Triclinic In2Al2As2SbP from first principles

This crystal was built from InAlAsSb (Pmn21; itself made from InAs by substitution) by replacing 50% of the Sb by P in an ordered pattern, then rearranging the P and Sb atoms into a pattern of space group P1.

Method
VASP relaxed the cell in PBE, with PBE PAW potentials (Al, P, As, In_d, Sb), a 450 eV cutoff, Gaussian smearing of 0.02 eV. That geometry also served for the hybrid HSE06@PBE (GPAW).

Computing times, on virtual CPUs of a shared server
Method | k-points | One run
PBE (VASP) | 3×3×2 | not given
LAK (VASP) | 3×3×2 | not given
HSE06@PBE (GPAW) | 2×2×1 | 2.1 min on 6 CPUs
One run is the wall time to compute the 24-atom cell from scratch, at fixed geometry with those k-points, plus any analysis of its bands, orbitals and charges, which differs between methods.

The formation energy's elemental references include orthorhombic P.

Structure
The crystal is triclinic (P1). Its primitive cell in POSCAR format:
In2Al2As2SbP
1.0
4.2531 0.0215 6.0098
-0.0002 8.506 -0.015
-8.4916 0.0218 5.9995
Al As In P Sb
6 6 6 3 3
Direct
0.4841 0.1286 0.2618
0.8598 0.1151 0.9313
0.1849 0.1095 0.573
0.3182 0.875 0.9067
0.6493 0.8684 0.5987
0.0245 0.8862 0.2427
0.4824 0.6388 0.9846
0.8233 0.637 0.6693
0.1543 0.6353 0.3246
0.9948 0.3682 0.0011
0.3137 0.3658 0.6501
0.6533 0.3658 0.3282
0.4934 0.6252 0.2401
0.8338 0.6379 0.9248
0.1623 0.6407 0.5791
0.3294 0.3745 0.9048
0.6605 0.3787 0.5838
0.0009 0.3611 0.2558
0.0196 0.885 0.0077
0.337 0.8846 0.6712
0.178 0.1108 0.3392
0.6819 0.8852 0.341
0.5106 0.1115 0.0057
0.8498 0.1113 0.6748

Properties
Method | Band gap (eV) | Formation energy (eV/atom) | Volume per atom (Å³)
PBE | 0.54 | −0.293 | 27.13
HSE06@PBE | 1.18 | n/a | n/a

In PBE the gap is direct in this ordered cell; the valence edge is mainly As p and Sb p. The tight-binding model GFN1-xTB has no result, as it failed a test of convergence.

Stability
At 0 K, the machine-learned potential MACE-MPA-0 finds no imaginary vibration at the zone centre.